Relaxed structures from a DFT study of Cd on Si's site in Si3N4 (P31c)

They can include metastable forms and reference structures, such as a clean host or a free molecule. Learned potentials proposed many of the starting structures, and made any amorphous part.

A periodic cell (CdN48Si35, charge -1, net moment 1 μB), relaxed in HSE06:
84
Lattice="3.8763 -6.7139 5.6197 -7.7525 0 5.6197 -3.8763 -6.7139 -5.6197" pbc="T T T"
N -3.88 -6.726 -3.941
N -2.648 -8.836 -2.612
N -6.326 -6.701 -2.587
N -2.617 -4.633 -2.581
N -1.532 -11.148 -1.324
N -5.128 -9.26 -1.335
N -8.801 -6.422 -1.296
N -1.031 -6.405 -1.278
N -1.172 -2.616 -1.281
Si -3.564 -8.5 -1.174
N -5.517 -4.492 -1.224
Si -5.502 -6.196 -1.136
Si -2.559 -5.608 -1.132
N -3.862 -6.769 -1.047
Si -5.273 -3.22 -0.057
Si -1.363 -10.033 0.002
Si -6.201 -9.601 -0.03
Si -8.033 -7.29 -0.021
Si -0.15 -7.229 -0.005
Si -2.334 -2.863 -0.023
N -2.769 -9.172 0.087
N -6.403 -6.778 0.201
N -2.706 -4.545 0.21
N -5.593 -9.041 1.527
N -8.809 -7.005 1.513
N -0.772 -6.793 1.456
N -5.047 -3.922 1.534
N -1.696 -2.309 1.505
N -1.153 -10.854 1.554
Si -10.321 -7.845 1.637
Si -5.647 -7.315 1.64
Si -3.623 -4.861 1.641
Si -1.637 -0.576 1.639
Si 0.316 -11.737 1.652
Cd -2.523 -7.838 1.678
N -4.14 -6.497 1.65
N -3.867 -11.205 2.522
N -7.76 -4.461 2.493
N 0.046 -4.405 2.598
Si -4.094 -12.88 2.81
Si -5.208 -10.159 2.818
Si -8.027 -6.141 2.807
Si -0.138 -6.106 2.8
Si -6.199 -3.783 2.799
Si 1.63 -3.805 2.839
Si -9.117 -3.441 2.811
Si -1.345 -3.418 2.797
Si -2.275 -10.596 2.875
N -6.49 -11.324 3.007
N -6.408 -6.714 3.035
N 1.489 -6.665 3.026
N -2.626 -4.576 3.001
N -6.556 -2.114 3.063
N -2.532 -9.025 3.342
N -5.078 -9.328 4.349
N -3.85 -6.73 4.317
N -0.99 -6.369 4.326
N -5.567 -4.409 4.309
Si -6.438 -12.295 4.447
Si -5.482 -6.144 4.389
Si 2.294 -6.136 4.445
Si -2.531 -5.592 4.403
Si -3.569 -8.47 4.497
Si -7.449 -1.708 4.471
N -7.781 -8.942 5.344
N -0.019 -8.92 5.27
N -3.911 -2.255 5.303
Si -6.216 -9.59 5.629
Si -0.214 -7.239 5.6
Si -5.243 -3.299 5.61
N -6.545 -11.292 5.842
N -6.22 -6.789 5.763
N 1.437 -6.729 5.825
N -2.68 -4.583 5.8
N -6.516 -2.135 5.841
N -2.689 -8.825 5.92
N -1.012 -7.02 7.146
N -5.029 -4.103 7.137
N -5.577 -9.028 7.163
Si -5.492 -7.291 7.246
N -3.857 -6.708 7.246
Si -3.553 -5.011 7.244
Si -2.546 -7.826 7.295
N -3.847 -6.73 10.104

A periodic cell (CdN48Si35, charge +4, net moment 2 μB), relaxed in HSE06:
84
Lattice="3.8763 -6.7139 5.6197 -7.7525 0 5.6197 -3.8763 -6.7139 -5.6197" pbc="T T T"
N -3.872 -6.734 -3.969
N -6.279 -6.419 -2.692
N -2.679 -8.837 -2.605
N -2.628 -4.596 -2.573
N -1.668 -11.129 -1.31
N -5.071 -9.281 -1.308
N -8.798 -6.43 -1.303
N -1.033 -6.412 -1.251
N -5.561 -4.43 -1.305
N -1.166 -2.628 -1.291
Si -3.563 -8.437 -1.17
N -3.859 -6.73 -1.051
Si -5.466 -6.163 -1.082
Si -2.545 -5.604 -1.125
Si -5.242 -3.289 -0.058
Si -1.381 -10.019 -0.034
Si -6.213 -9.575 -0.037
Si -8.024 -7.279 -0.01
Si -0.241 -7.276 0.044
Si -2.302 -2.895 -0.024
N -2.773 -9.044 0.231
N -6.361 -6.764 0.21
N -2.702 -4.571 0.238
N -1.092 -10.821 1.549
N -5.627 -9.045 1.518
N -8.805 -7.014 1.52
N -5.048 -4.053 1.486
N -1.78 -2.279 1.524
Si 0.406 -11.789 1.621
Si -10.312 -7.861 1.624
Si -5.634 -7.36 1.644
N -0.88 -7.132 1.606
Si -1.613 -0.572 1.575
Si -3.57 -4.934 1.684
N -3.985 -6.712 1.937
N -3.924 -11.174 2.444
N -7.757 -4.5 2.459
N 0 -4.417 2.462
Si -2.271 -11.287 2.694
Si -0.203 -6.092 2.744
Si -4.217 -12.875 2.783
Si -5.283 -10.167 2.758
Cd -0.253 -8.901 2.774
Si -8.023 -6.174 2.813
Si -6.211 -3.808 2.764
Si 1.58 -3.803 2.792
Si -9.064 -3.461 2.805
Si -1.342 -3.396 2.788
N -6.504 -11.359 2.995
N -3.581 -7.331 3.029
N -6.375 -6.701 3.025
N 1.44 -6.669 3.002
N -2.622 -4.559 3.035
N -6.609 -2.136 2.951
N -5.094 -9.354 4.311
N -3.856 -6.621 4.338
N -0.988 -6.366 4.32
N -5.598 -4.356 4.299
Si -6.451 -12.325 4.429
Si 2.264 -6.129 4.411
Si -5.633 -6.043 4.424
Si -7.446 -1.703 4.423
Si -2.437 -5.485 4.462
Si -3.779 -8.374 4.581
N -0.021 -8.942 5.125
N -7.801 -8.97 5.312
N -3.901 -2.231 5.269
Si -6.245 -9.628 5.613
Si -0.199 -7.224 5.58
Si -5.244 -3.258 5.6
N -2.63 -8.804 5.715
N -6.523 -11.314 5.817
N -6.298 -6.779 5.781
N 1.431 -6.717 5.805
N -2.659 -4.551 5.838
N -6.514 -2.103 5.804
N -1.012 -7.071 7.111
N -3.873 -6.717 7.124
N -5.047 -4.094 7.12
N -5.644 -9.032 7.164
Si -2.566 -7.831 7.214
Si -5.51 -7.269 7.232
Si -3.586 -5.002 7.23
N -3.878 -6.725 10.039

A periodic cell (CdN48Si35, charge +4), relaxed in DD-RSH-CAM:
84
Lattice="3.8763 -6.7139 5.6197 -7.7525 0 5.6197 -3.8763 -6.7139 -5.6197" pbc="T T T"
N -3.871 -6.736 -3.979
N -6.278 -6.415 -2.697
N -2.688 -8.839 -2.616
N -2.625 -4.604 -2.583
N -1.659 -11.13 -1.312
N -5.078 -9.279 -1.308
N -8.796 -6.43 -1.299
N -5.557 -4.432 -1.296
N -1.169 -2.629 -1.288
Si -3.569 -8.437 -1.183
N -1.032 -6.41 -1.247
N -3.858 -6.731 -1.064
Si -5.464 -6.164 -1.085
Si -2.546 -5.607 -1.128
Si -5.243 -3.289 -0.05
Si -1.38 -10.025 -0.031
Si -6.213 -9.575 -0.03
Si -8.022 -7.279 -0.006
Si -0.234 -7.273 0.046
Si -2.305 -2.897 -0.02
N -2.772 -9.053 0.203
N -6.356 -6.772 0.204
N -2.717 -4.571 0.231
N -5.626 -9.044 1.524
N -8.807 -7.012 1.521
N -5.046 -4.046 1.495
N -1.774 -2.281 1.523
Si 0.402 -11.793 1.615
N -1.098 -10.831 1.552
Si -10.313 -7.86 1.619
Si -5.633 -7.356 1.644
N -0.855 -7.117 1.603
Si -1.611 -0.574 1.571
Si -3.573 -4.935 1.685
N -3.995 -6.7 1.939
N -3.923 -11.174 2.466
N -7.757 -4.497 2.476
N 0.001 -4.418 2.486
Si -2.27 -11.292 2.704
Si -0.193 -6.091 2.747
Si -4.217 -12.872 2.788
Si -5.281 -10.167 2.761
Cd -0.241 -8.905 2.771
Si -8.028 -6.171 2.816
Si -6.214 -3.804 2.767
Si 1.581 -3.802 2.793
Si -9.064 -3.464 2.812
Si -1.341 -3.394 2.791
N -6.618 -2.135 2.948
N -6.495 -11.368 2.988
N -3.606 -7.32 3.025
N -6.383 -6.695 3.02
N 1.451 -6.659 3.002
N -2.611 -4.565 3.026
N -5.1 -9.351 4.317
N -3.859 -6.628 4.311
N -0.986 -6.364 4.32
N -5.598 -4.354 4.3
Si -6.45 -12.328 4.427
Si 2.272 -6.128 4.41
Si -5.637 -6.04 4.414
Si -7.447 -1.705 4.422
Si -2.437 -5.487 4.454
Si -3.787 -8.373 4.595
N -0.023 -8.94 5.146
N -7.806 -8.97 5.334
N -3.901 -2.23 5.29
Si -6.251 -9.627 5.617
Si -0.2 -7.222 5.583
Si -5.243 -3.257 5.602
N -2.63 -8.799 5.715
N -6.536 -11.311 5.809
N -6.286 -6.789 5.769
N 1.436 -6.727 5.798
N -2.67 -4.552 5.826
N -6.507 -2.097 5.797
N -1.011 -7.068 7.115
N -3.872 -6.719 7.118
N -5.048 -4.095 7.12
N -5.648 -9.034 7.169
Si -2.563 -7.83 7.217
Si -5.511 -7.267 7.23
Si -3.584 -5.001 7.225
N -3.874 -6.728 10.035

A periodic cell (CdN48Si35, charge +3, net moment 1 μB), relaxed in DD-RSH-CAM:
84
Lattice="3.8763 -6.7139 5.6197 -7.7525 0 5.6197 -3.8763 -6.7139 -5.6197" pbc="T T T"
N -3.904 -6.749 -3.961
N -6.391 -6.681 -2.625
N -2.602 -4.578 -2.603
N -2.65 -8.784 -2.453
N -1.66 -11.171 -1.268
N -5.086 -9.313 -1.261
N -3.954 -6.603 -1.329
N -8.83 -6.383 -1.268
N -1.027 -6.389 -1.324
N -5.646 -4.412 -1.279
N -1.178 -2.62 -1.277
Si -3.737 -8.292 -1.205
Si -5.627 -6.101 -1.199
Si -2.54 -5.583 -1.172
Si -0.781 -10.405 -0.06
Si -0.215 -7.232 -0.083
Si -6.264 -9.622 -0.004
Si -8.034 -7.286 -0.02
Si -5.31 -3.294 -0.003
Si -2.318 -2.894 -0.006
N -6.377 -6.788 0.171
N -2.682 -4.578 0.193
N -3.262 -7.334 0.388
N -3.934 -6.78 1.335
N -5.631 -9.07 1.513
N -8.817 -6.995 1.518
N -0.73 -6.984 1.547
N -5.028 -4.094 1.528
N -1.748 -2.319 1.535
N -1.147 -10.819 1.588
Si -5.603 -7.369 1.596
Si -3.555 -4.997 1.607
Si -1.678 -0.59 1.636
Si 0.295 -11.794 1.728
Si -10.316 -7.845 1.677
N -3.955 -11.223 2.451
N -7.739 -4.469 2.467
N 0.03 -4.36 2.575
Si -4.163 -12.889 2.795
Si -2.435 -10.551 2.806
Si -5.27 -10.174 2.792
Si -7.966 -6.146 2.766
Si -6.173 -3.823 2.817
Si -9.05 -3.435 2.81
Si -1.381 -3.421 2.81
Cd -0.345 -8.801 2.912
Si -0.199 -6 2.863
Si 1.606 -3.758 2.876
N -6.55 -11.328 3.007
N -2.606 -8.92 3.047
N -6.322 -6.679 2.974
N 1.396 -6.687 3.008
N -2.588 -4.663 2.974
N -6.582 -2.148 3.032
N -5.045 -9.343 4.314
N -3.877 -6.738 4.329
N -1.015 -6.384 4.345
N -5.583 -4.416 4.344
Si -6.491 -12.331 4.395
Si -3.517 -8.446 4.364
Si 2.229 -6.205 4.438
Si -5.487 -6.146 4.396
Si -2.581 -5.621 4.422
Si -7.444 -1.724 4.474
N -0.04 -8.964 5.227
N -7.8 -8.919 5.282
N -3.94 -2.249 5.303
Si -6.165 -9.495 5.58
Si -0.255 -7.253 5.64
Si -5.269 -3.293 5.635
N -6.841 -11.201 5.751
N -2.669 -8.825 5.838
N -6.3 -6.809 5.762
N 1.401 -6.779 5.818
N -2.741 -4.593 5.79
N -6.542 -2.131 5.883
N -5.651 -9.022 7.177
Si -5.512 -7.266 7.23
N -1.062 -7.057 7.15
N -3.898 -6.714 7.238
Si -3.599 -5.013 7.238
N -5.062 -4.074 7.182
Si -2.599 -7.856 7.256
N -3.9 -6.746 10.078

A periodic cell (CdN48Si35, charge +2), relaxed in DD-RSH-CAM:
84
Lattice="3.8763 -6.7139 5.6197 -7.7525 0 5.6197 -3.8763 -6.7139 -5.6197" pbc="T T T"
N -3.902 -6.753 -3.956
N -6.392 -6.69 -2.625
N -2.584 -4.607 -2.591
N -2.649 -8.785 -2.456
N -1.654 -11.157 -1.252
N -5.082 -9.315 -1.26
N -3.964 -6.605 -1.339
N -8.83 -6.391 -1.259
N -0.999 -6.395 -1.291
N -5.655 -4.425 -1.265
N -1.169 -2.624 -1.275
Si -3.733 -8.295 -1.211
Si -5.633 -6.11 -1.198
Si -2.519 -5.611 -1.148
Si -0.78 -10.391 -0.039
Si -6.256 -9.631 -0.001
Si -8.033 -7.294 -0.009
Si -0.215 -7.199 0.037
Si -5.302 -3.295 -0.003
Si -2.323 -2.891 -0.017
N -6.377 -6.801 0.172
N -2.689 -4.571 0.188
N -3.279 -7.294 0.33
N -3.935 -6.769 1.312
N -5.622 -9.074 1.515
N -8.808 -7.003 1.532
N -5.017 -4.091 1.53
N -1.75 -2.322 1.53
N -1.151 -10.833 1.605
Si -5.585 -7.369 1.594
N -0.823 -6.943 1.555
Si -3.539 -5.006 1.61
Si -1.676 -0.595 1.633
Si 0.3 -11.794 1.747
Si -10.311 -7.847 1.68
N -3.964 -11.246 2.457
N -7.73 -4.477 2.481
N 0.034 -4.362 2.572
Si -4.168 -12.908 2.798
Si -2.445 -10.58 2.821
Si -5.263 -10.173 2.802
Cd -0.476 -8.707 2.842
Si -7.959 -6.156 2.797
Si -0.185 -6.035 2.779
Si -6.163 -3.828 2.818
Si -9.052 -3.448 2.816
Si -1.376 -3.43 2.808
Si 1.602 -3.767 2.883
N -6.547 -11.328 3.014
N -6.303 -6.674 2.967
N 1.442 -6.651 3.012
N -2.61 -4.63 2.992
N -6.57 -2.15 3.039
N -2.672 -8.964 3.056
N -5.06 -9.346 4.326
N -3.853 -6.741 4.325
N -0.988 -6.371 4.333
N -5.575 -4.422 4.348
Si -6.488 -12.322 4.409
Si -3.534 -8.455 4.377
Si -5.466 -6.159 4.397
Si 2.241 -6.193 4.441
Si -2.553 -5.626 4.411
Si -7.44 -1.724 4.475
N -0.042 -8.961 5.21
N -7.804 -8.905 5.327
N -3.935 -2.257 5.312
Si -6.175 -9.468 5.601
Si -0.25 -7.246 5.62
Si -5.264 -3.305 5.641
N -6.256 -6.83 5.748
N -6.843 -11.194 5.766
N -2.671 -8.835 5.841
N 1.408 -6.779 5.817
N -2.728 -4.601 5.794
N -6.531 -2.131 5.883
N -1.051 -7.073 7.146
N -5.621 -9.025 7.188
Si -5.505 -7.265 7.237
N -3.881 -6.721 7.244
Si -3.588 -5.022 7.241
N -5.052 -4.078 7.192
Si -2.59 -7.864 7.256
N -3.887 -6.744 10.091

A periodic cell (CdN48Si35, charge +1, net moment 3 μB), relaxed in DD-RSH-CAM:
84
Lattice="3.8763 -6.7139 5.6197 -7.7525 0 5.6197 -3.8763 -6.7139 -5.6197" pbc="T T T"
N -3.877 -6.732 -3.949
N -2.665 -8.846 -2.628
N -6.313 -6.635 -2.603
N -2.609 -4.636 -2.586
N -1.568 -11.15 -1.323
N -5.114 -9.278 -1.327
N -8.8 -6.417 -1.294
N -1.032 -6.397 -1.268
N -1.17 -2.614 -1.273
Si -3.566 -8.493 -1.188
N -5.507 -4.466 -1.214
Si -5.5 -6.186 -1.128
Si -2.575 -5.603 -1.138
N -3.867 -6.764 -1.048
Si -0.102 -7.247 -0.098
Si -1.378 -10.045 0.003
Si -6.203 -9.603 -0.026
Si -8.034 -7.288 -0.018
Si -5.234 -3.241 -0.007
Si -2.323 -2.867 -0.015
N -2.747 -9.134 0.077
N -6.402 -6.772 0.196
N -2.704 -4.554 0.219
N -5.595 -9.032 1.532
N -8.808 -7.002 1.518
N -0.742 -6.79 1.451
N -1.708 -2.304 1.516
N -1.147 -10.862 1.553
Si -10.318 -7.847 1.626
Si -5.677 -7.311 1.643
N -5.047 -3.927 1.561
Si -1.631 -0.571 1.638
Si 0.328 -11.754 1.65
Cd -2.544 -7.798 1.65
N -4.16 -6.487 1.662
Si -3.623 -4.85 1.651
N -3.882 -11.178 2.534
N -7.761 -4.457 2.509
N 0.033 -4.415 2.564
Si -4.103 -12.87 2.819
Si -5.255 -10.165 2.81
Si -8.03 -6.129 2.8
Si -6.208 -3.781 2.818
Si 1.632 -3.8 2.821
Si -9.109 -3.438 2.824
Si -1.355 -3.41 2.799
Si -2.262 -10.708 2.862
Si -0.097 -6.072 2.875
N -6.503 -11.336 3.006
N -6.417 -6.71 3.046
N 1.49 -6.679 3.015
N -2.608 -4.602 2.995
N -6.569 -2.114 3.041
N -2.628 -9.062 3.287
N -5.089 -9.332 4.343
N -3.853 -6.735 4.311
N -0.998 -6.399 4.319
N -5.559 -4.403 4.313
Si -6.439 -12.304 4.447
Si -5.481 -6.127 4.384
Si 2.299 -6.143 4.446
Si -2.536 -5.591 4.41
Si -7.444 -1.707 4.463
Si -3.632 -8.45 4.555
N -0.014 -8.927 5.278
N -3.902 -2.25 5.314
N -7.776 -8.947 5.41
Si -0.202 -7.248 5.614
Si -5.234 -3.289 5.609
Si -6.202 -9.611 5.652
N -6.557 -11.294 5.837
N -6.211 -6.794 5.758
N 1.442 -6.739 5.819
N -2.679 -4.586 5.796
N -6.503 -2.125 5.827
N -2.635 -8.802 5.872
N -1.003 -7.012 7.148
N -5.032 -4.106 7.131
N -5.56 -9.03 7.163
Si -5.467 -7.297 7.239
N -3.846 -6.709 7.229
Si -3.557 -5.01 7.233
Si -2.531 -7.819 7.291
N -3.851 -6.73 10.091

A periodic cell (CdN48Si35, net moment 2 μB), relaxed in DD-RSH-CAM:
84
Lattice="3.8763 -6.7139 5.6197 -7.7525 0 5.6197 -3.8763 -6.7139 -5.6197" pbc="T T T"
N -3.881 -6.729 -3.951
N -2.674 -8.85 -2.641
N -6.323 -6.691 -2.591
N -2.612 -4.638 -2.587
N -1.566 -11.151 -1.325
N -5.111 -9.289 -1.329
N -8.8 -6.423 -1.292
N -1.035 -6.399 -1.267
N -1.171 -2.615 -1.273
Si -3.565 -8.492 -1.196
N -5.519 -4.485 -1.221
N -3.871 -6.767 -1.062
Si -5.508 -6.189 -1.138
Si -2.581 -5.605 -1.139
Si -0.111 -7.25 -0.085
Si -1.371 -10.043 0.007
Si -6.198 -9.603 -0.023
Si -8.032 -7.291 -0.019
Si -5.271 -3.22 -0.049
Si -2.331 -2.866 -0.017
N -2.727 -9.12 0.052
N -6.402 -6.783 0.198
N -2.704 -4.553 0.216
N -5.585 -9.038 1.532
N -8.807 -7.004 1.519
N -0.764 -6.787 1.454
N -5.051 -3.916 1.539
N -1.699 -2.311 1.511
Si 0.312 -11.743 1.65
N -1.158 -10.859 1.554
Si -10.322 -7.842 1.623
Si -5.67 -7.316 1.643
Si -3.633 -4.844 1.644
Si -1.636 -0.577 1.64
Cd -2.576 -7.832 1.674
N -4.163 -6.48 1.651
N -3.869 -11.207 2.537
N -7.76 -4.458 2.513
N 0.034 -4.423 2.556
Si -4.094 -12.881 2.816
Si -5.209 -10.163 2.824
Si -8.029 -6.132 2.804
Si -6.201 -3.778 2.804
Si 1.629 -3.804 2.82
Si -9.113 -3.439 2.824
Si -1.354 -3.418 2.795
Si -2.279 -10.6 2.88
Si -0.106 -6.081 2.874
N -6.49 -11.325 3.007
N -6.415 -6.713 3.044
N 1.486 -6.68 3.02
N -2.616 -4.597 2.992
N -6.569 -2.115 3.053
N -2.542 -9.024 3.325
N -3.85 -6.73 4.314
N -0.99 -6.375 4.332
N -5.56 -4.405 4.307
Si -6.435 -12.299 4.444
N -5.076 -9.33 4.355
Si -5.475 -6.135 4.385
Si 2.297 -6.144 4.449
Si -2.541 -5.591 4.408
Si -3.566 -8.468 4.495
Si -7.447 -1.704 4.465
N -0.016 -8.927 5.286
N -3.902 -2.255 5.318
N -7.769 -8.946 5.406
Si -6.19 -9.608 5.646
Si -0.21 -7.252 5.617
Si -5.235 -3.293 5.606
N -6.558 -11.294 5.837
N -6.219 -6.786 5.763
N 1.439 -6.743 5.82
N -2.683 -4.583 5.799
N -6.502 -2.124 5.826
N -2.672 -8.807 5.907
N -5.031 -4.105 7.132
N -5.565 -9.029 7.17
Si -5.47 -7.296 7.24
N -1.011 -7.019 7.15
N -3.853 -6.703 7.243
Si -3.551 -5.008 7.243
Si -2.543 -7.825 7.294
N -3.85 -6.726 10.096

A periodic cell (CdN48Si35, charge -2), relaxed in DD-RSH-CAM:
84
Lattice="3.8763 -6.7139 5.6197 -7.7525 0 5.6197 -3.8763 -6.7139 -5.6197" pbc="T T T"
N -3.88 -6.725 -3.983
N -2.661 -8.85 -2.642
N -6.324 -6.688 -2.6
N -2.611 -4.635 -2.598
N -1.542 -11.145 -1.321
N -5.121 -9.271 -1.331
N -8.804 -6.428 -1.296
N -1.038 -6.406 -1.269
N -1.176 -2.616 -1.277
Si -3.563 -8.483 -1.202
N -3.861 -6.769 -1.158
N -5.517 -4.485 -1.216
Si -5.491 -6.197 -1.137
Si -2.575 -5.613 -1.141
Si -1.364 -10.019 0.001
Si -6.193 -9.588 -0.013
Si -8.026 -7.292 -0.017
Si -0.15 -7.231 0.002
Si -5.258 -3.23 -0.03
Si -2.338 -2.879 -0.013
N -2.743 -9.129 0.053
N -6.408 -6.791 0.181
N -2.718 -4.548 0.201
N -5.587 -9.022 1.533
N -8.813 -7.003 1.513
N -0.753 -6.83 1.474
N -1.696 -2.312 1.508
Si 0.309 -11.736 1.642
N -1.158 -10.846 1.554
Si -10.323 -7.845 1.622
Si -5.6 -7.262 1.634
N -4.176 -6.465 1.645
Si -3.646 -4.928 1.64
N -5.036 -3.907 1.553
Si -1.633 -0.578 1.634
Cd -2.585 -7.785 1.673
N -3.87 -11.2 2.539
N -7.759 -4.467 2.515
N 0.039 -4.413 2.602
Si -4.091 -12.873 2.813
Si -5.208 -10.142 2.817
Si -8.021 -6.154 2.821
Si -0.142 -6.112 2.804
Si -6.193 -3.792 2.804
Si 1.62 -3.812 2.832
Si -9.113 -3.444 2.815
Si -1.358 -3.43 2.804
Si -2.279 -10.587 2.887
N -6.482 -11.323 3.005
N -6.423 -6.729 3.041
N 1.494 -6.654 3.02
N -2.621 -4.591 2.997
N -6.568 -2.123 3.057
N -2.556 -9.023 3.334
N -0.988 -6.369 4.335
N -5.562 -4.418 4.312
Si -6.438 -12.296 4.442
N -5.07 -9.33 4.358
N -3.839 -6.736 4.42
Si -5.468 -6.165 4.379
Si 2.294 -6.133 4.441
Si -2.542 -5.597 4.407
Si -3.559 -8.459 4.509
Si -7.451 -1.708 4.464
N -0.015 -8.92 5.285
N -3.91 -2.258 5.318
N -7.772 -8.944 5.351
Si -6.211 -9.587 5.631
Si -0.214 -7.242 5.603
Si -5.235 -3.305 5.608
N -6.555 -11.288 5.831
N -6.221 -6.795 5.762
N 1.439 -6.741 5.817
N -2.679 -4.572 5.801
N -6.504 -2.132 5.824
N -2.67 -8.828 5.922
N -5.03 -4.11 7.136
N -5.571 -9.029 7.165
Si -5.486 -7.288 7.243
N -1.011 -7.017 7.151
Si -3.545 -5.011 7.241
Si -2.545 -7.829 7.295
N -3.852 -6.706 7.272
N -3.849 -6.729 10.095

A periodic cell (CdN48Si35, charge -3, net moment 1 μB), relaxed in DD-RSH-CAM:
84
Lattice="3.8763 -6.7139 5.6197 -7.7525 0 5.6197 -3.8763 -6.7139 -5.6197" pbc="T T T"
N -3.832 -6.724 -3.976
N -6.271 -6.708 -2.658
N -2.644 -8.852 -2.635
N -2.601 -4.663 -2.62
N -1.549 -11.126 -1.328
N -5.097 -9.296 -1.322
N -8.767 -6.421 -1.307
N -1.025 -6.404 -1.273
N -1.21 -2.724 -1.301
Si -3.549 -8.491 -1.201
N -3.848 -6.783 -1.159
Si -5.478 -6.219 -1.18
Si -2.572 -5.619 -1.152
N -5.504 -4.497 -1.213
Si -1.355 -10.015 -0.003
Si -6.173 -9.601 -0.013
Si -8.009 -7.303 -0.031
Si -0.142 -7.233 -0.001
Si -5.255 -3.233 -0.014
Si -2.34 -2.901 -0.016
N -2.725 -9.114 0.064
N -6.387 -6.806 0.159
N -2.746 -4.568 0.197
N -1.135 -10.84 1.548
N -5.562 -9.026 1.526
N -8.778 -7.019 1.51
N -0.745 -6.838 1.474
N -1.762 -2.372 1.541
Si -1.56 -0.641 1.51
Si 0.326 -11.748 1.625
Si -10.292 -7.853 1.622
Si -5.593 -7.267 1.623
Si -3.656 -4.927 1.648
N -5.038 -3.894 1.58
Cd -2.58 -7.783 1.694
N -4.175 -6.468 1.655
N -3.843 -11.208 2.529
N -7.74 -4.487 2.485
N 0.041 -4.421 2.602
Si -4.041 -12.895 2.795
Si -5.177 -10.146 2.808
Si -8.003 -6.162 2.814
Si -0.136 -6.12 2.808
Si -6.21 -3.754 2.834
Si 1.624 -3.812 2.823
Si -9.101 -3.478 2.79
Si -1.372 -3.454 2.816
Si -2.255 -10.598 2.887
N -6.455 -11.303 2.989
N -6.413 -6.751 3.043
N 1.5 -6.656 3.021
N -2.623 -4.622 3.008
N -6.639 -2.11 3.132
N -2.541 -9.034 3.348
N -0.995 -6.388 4.33
N -5.557 -4.427 4.317
Si -6.41 -12.288 4.418
N -5.053 -9.336 4.354
N -3.836 -6.751 4.427
Si -5.462 -6.172 4.377
Si 2.302 -6.115 4.442
Si -2.541 -5.617 4.414
Si -3.545 -8.47 4.528
Si -7.606 -1.676 4.643
N -7.76 -8.943 5.341
N -0.016 -8.919 5.292
N -3.881 -2.271 5.306
Si -6.2 -9.589 5.623
Si -0.218 -7.239 5.616
Si -5.215 -3.309 5.605
N -6.53 -11.285 5.819
N -6.215 -6.799 5.763
N 1.398 -6.666 5.816
N -2.665 -4.584 5.803
N -6.454 -2.147 5.849
N -2.67 -8.835 5.949
N -5.014 -4.118 7.137
N -5.565 -9.035 7.157
Si -5.477 -7.293 7.246
N -1.019 -7.034 7.166
Si -3.532 -5.019 7.245
N -3.848 -6.709 7.263
Si -2.558 -7.852 7.356
N -3.835 -6.662 10.042

A periodic cell (CdN48Si35, charge -4), relaxed in DD-RSH-CAM:
84
Lattice="3.8763 -6.7139 5.6197 -7.7525 0 5.6197 -3.8763 -6.7139 -5.6197" pbc="T T T"
N -3.761 -6.685 -3.923
N -6.241 -6.718 -2.699
N -2.638 -8.841 -2.625
N -2.583 -4.631 -2.605
N -1.556 -11.088 -1.348
N -5.093 -9.319 -1.308
N -8.758 -6.418 -1.314
N -1.022 -6.404 -1.279
N -1.229 -2.739 -1.255
Si -3.555 -8.493 -1.198
N -3.846 -6.793 -1.156
Si -5.486 -6.24 -1.234
Si -2.578 -5.628 -1.164
N -5.505 -4.506 -1.222
Si -1.349 -10.003 -0.005
Si -6.176 -9.607 -0.007
Si -7.993 -7.299 -0.046
Si -0.136 -7.228 -0.007
Si -5.267 -3.245 -0.016
Si -2.389 -2.952 0.001
N -2.719 -9.103 0.067
N -6.37 -6.815 0.146
N -2.774 -4.61 0.197
Si -1.379 -0.775 1.225
N -1.122 -10.824 1.541
N -5.568 -9.036 1.532
N -8.727 -7.015 1.517
N -0.745 -6.828 1.464
Si 0.345 -11.724 1.639
Si -5.595 -7.276 1.617
N -5.047 -3.919 1.571
N -1.884 -2.433 1.58
Si -10.239 -7.821 1.656
Cd -2.567 -7.788 1.7
N -4.17 -6.497 1.674
Si -3.674 -4.95 1.654
N -3.848 -11.222 2.519
N -7.73 -4.479 2.496
N 0.026 -4.408 2.596
Si -3.995 -12.928 2.775
Si -5.175 -10.162 2.811
Si -7.981 -6.147 2.819
Si -0.142 -6.108 2.799
Si 1.613 -3.796 2.805
Si -6.208 -3.713 2.841
Si -9.066 -3.451 2.82
Si -1.409 -3.464 2.827
Si -2.26 -10.621 2.879
N -6.467 -11.301 2.994
N -6.403 -6.753 3.044
N 1.497 -6.626 2.994
N -2.635 -4.653 3.016
N -6.636 -2.108 3.121
N -2.558 -9.052 3.335
N -0.999 -6.399 4.318
N -5.555 -4.422 4.319
Si -6.407 -12.297 4.416
N -5.053 -9.341 4.354
N -3.837 -6.761 4.432
Si -5.455 -6.165 4.373
Si 2.28 -6.066 4.416
Si -2.542 -5.634 4.422
Si -3.543 -8.48 4.525
Si -7.82 -1.586 4.966
N -7.75 -8.935 5.341
N -0.034 -8.926 5.28
N -3.878 -2.272 5.303
Si -6.191 -9.588 5.631
Si -0.212 -7.238 5.616
Si -5.229 -3.287 5.592
N -6.516 -11.278 5.819
N -6.212 -6.796 5.757
N 1.375 -6.612 5.781
N -2.666 -4.59 5.804
N -2.672 -8.837 5.94
N -6.437 -2.112 5.879
N -5.019 -4.108 7.126
N -5.561 -9.026 7.167
Si -5.466 -7.284 7.242
N -1.021 -7.034 7.154
Si -3.537 -5.019 7.245
N -3.845 -6.704 7.257
Si -2.556 -7.869 7.374
N -3.863 -6.627 10.043
